Relaxed structures: Mo2VSnS8

In Mo2VSnS8, one Mo atom in 6 (site 1 of 2) was replaced by In, Sb or Bi. All runs used one cell of 36 atoms, in which the atoms and the lattice relaxed.

In substituting for Mo (site 1 of 2) in Mo2VSnS8 (P3m1), 1 in 6, spin-polarized, relaxed in r2SCAN+rVV10:
{"group": "P31m", "cell": {"a": 5.769, "c": 24.457}, "sites": [["In", "1a", 0, 0, 0.8771], ["Mo", "2b", "1/3", "2/3", 0.8783], ["Mo", "3c", 0, 0.6666, 0.1267], ["S", "1a", 0, 0, 0.0649], ["S", "1a", 0, 0, 0.1882], ["S", "1a", 0, 0, 0.556], ["S", "1a", 0, 0, 0.6901], ["S", "2b", "1/3", "2/3", 0.0652], ["S", "2b", "1/3", "2/3", 0.1883], ["S", "2b", "1/3", "2/3", 0.5557], ["S", "2b", "1/3", "2/3", 0.6895], ["S", "3c", 0, 0.6309, 0.8139], ["S", "3c", 0, 0.633, 0.9422], ["S", "3c", 0, 0.6667, 0.3136], ["S", "3c", 0, 0.6667, 0.4317], ["Sn", "3c", 0, 0.6665, 0.6227], ["V", "1a", 0, 0, 0.3725], ["V", "2b", "1/3", "2/3", 0.3726]]}

In substituting for Mo (site 1 of 2) in Mo2VSnS8 (P3m1), 1 in 6, spin-polarized, relaxed in rVV10:
{"group": "P31m", "cell": {"a": 5.851, "c": 24.303}, "sites": [["In", "1a", 0, 0, 0.8766], ["Mo", "2b", "1/3", "2/3", 0.8776], ["Mo", "3c", 0, 0.3333, 0.1273], ["S", "1a", 0, 0, 0.0642], ["S", "1a", 0, 0, 0.19], ["S", "1a", 0, 0, 0.5536], ["S", "1a", 0, 0, 0.6914], ["S", "2b", "1/3", "2/3", 0.0647], ["S", "2b", "1/3", "2/3", 0.1901], ["S", "2b", "1/3", "2/3", 0.5531], ["S", "2b", "1/3", "2/3", 0.6906], ["S", "3c", 0, 0.3332, 0.4332], ["S", "3c", 0, 0.3333, 0.3134], ["S", "3c", 0, 0.369, 0.943], ["S", "3c", 0, 0.3702, 0.8119], ["Sn", "3c", 0, 0.3335, 0.6221], ["V", "1a", 0, 0, 0.3732], ["V", "2b", "1/3", "2/3", 0.3732]]}

Sb substituting for Mo (site 1 of 2) in Mo2VSnS8 (P3m1), 1 in 6, spin-polarized, relaxed in r2SCAN+rVV10:
{"group": "P31m", "cell": {"a": 5.788, "c": 24.433}, "sites": [["Mo", "2b", "1/3", "2/3", 0.8779], ["Mo", "3c", 0, 0.6667, 0.1269], ["S", "1a", 0, 0, 0.0651], ["S", "1a", 0, 0, 0.1884], ["S", "1a", 0, 0, 0.556], ["S", "1a", 0, 0, 0.69], ["S", "2b", "1/3", "2/3", 0.0654], ["S", "2b", "1/3", "2/3", 0.1885], ["S", "2b", "1/3", "2/3", 0.5558], ["S", "2b", "1/3", "2/3", 0.6896], ["S", "3c", 0, 0.634, 0.8143], ["S", "3c", 0, 0.6344, 0.9413], ["S", "3c", 0, 0.6667, 0.3136], ["S", "3c", 0, 0.6667, 0.4316], ["Sb", "1a", 0, 0, 0.8774], ["Sn", "3c", 0, 0.6667, 0.6227], ["V", "1a", 0, 0, 0.3726], ["V", "2b", "1/3", "2/3", 0.3726]]}

Sb substituting for Mo (site 1 of 2) in Mo2VSnS8 (P3m1), 1 in 6, spin-polarized, relaxed in rVV10:
{"group": "P31m", "cell": {"a": 5.877, "c": 24.242}, "sites": [["Mo", "2b", "1/3", "2/3", 0.1226], ["Mo", "3c", 0, 0.6668, 0.8727], ["S", "1a", 0, 0, 0.3086], ["S", "1a", 0, 0, 0.4465], ["S", "1a", 0, 0, 0.81], ["S", "1a", 0, 0, 0.9358], ["S", "2b", "1/3", "2/3", 0.3093], ["S", "2b", "1/3", "2/3", 0.4468], ["S", "2b", "1/3", "2/3", 0.8099], ["S", "2b", "1/3", "2/3", 0.9354], ["S", "3c", 0, 0.6286, 0.1877], ["S", "3c", 0, 0.6288, 0.0577], ["S", "3c", 0, 0.6667, 0.6866], ["S", "3c", 0, 0.6667, 0.5667], ["Sb", "1a", 0, 0, 0.1232], ["Sn", "3c", 0, 0.6667, 0.3779], ["V", "1a", 0, 0, 0.6267], ["V", "2b", "1/3", "2/3", 0.6267]]}

Bi substituting for Mo (site 1 of 2) in Mo2VSnS8 (P3m1), 1 in 6, spin-polarized, relaxed in r2SCAN+rVV10:
{"group": "P31m", "cell": {"a": 5.818, "c": 24.366}, "sites": [["Bi", "1a", 0, 0, 0.8772], ["Mo", "2b", "1/3", "2/3", 0.8783], ["Mo", "3c", 0, 0.6667, 0.1273], ["S", "1a", 0, 0, 0.0655], ["S", "1a", 0, 0, 0.1888], ["S", "1a", 0, 0, 0.5555], ["S", "1a", 0, 0, 0.6896], ["S", "2b", "1/3", "2/3", 0.0659], ["S", "2b", "1/3", "2/3", 0.1889], ["S", "2b", "1/3", "2/3", 0.5552], ["S", "2b", "1/3", "2/3", 0.689], ["S", "3c", 0, 0.6151, 0.8134], ["S", "3c", 0, 0.6169, 0.9427], ["S", "3c", 0, 0.6667, 0.3135], ["S", "3c", 0, 0.6667, 0.4315], ["Sn", "3c", 0, 0.6666, 0.6222], ["V", "1a", 0, 0, 0.3724], ["V", "2b", "1/3", "2/3", 0.3724]]}

Bi substituting for Mo (site 1 of 2) in Mo2VSnS8 (P3m1), 1 in 6, spin-polarized, relaxed in rVV10:
{"group": "P31m", "cell": {"a": 5.901, "c": 24.243}, "sites": [["Bi", "1a", 0, 0, 0.1234], ["Mo", "2b", "1/3", "2/3", 0.1225], ["Mo", "3c", 0, 0.6668, 0.8723], ["S", "1a", 0, 0, 0.309], ["S", "1a", 0, 0, 0.4467], ["S", "1a", 0, 0, 0.8098], ["S", "1a", 0, 0, 0.9354], ["S", "2b", "1/3", "2/3", 0.31], ["S", "2b", "1/3", "2/3", 0.4472], ["S", "2b", "1/3", "2/3", 0.8096], ["S", "2b", "1/3", "2/3", 0.9348], ["S", "3c", 0, 0.6137, 0.1886], ["S", "3c", 0, 0.6152, 0.0567], ["S", "3c", 0, 0.6667, 0.6864], ["S", "3c", 0, 0.6667, 0.5668], ["Sn", "3c", 0, 0.6667, 0.3784], ["V", "1a", 0, 0, 0.6267], ["V", "2b", "1/3", "2/3", 0.6267]]}
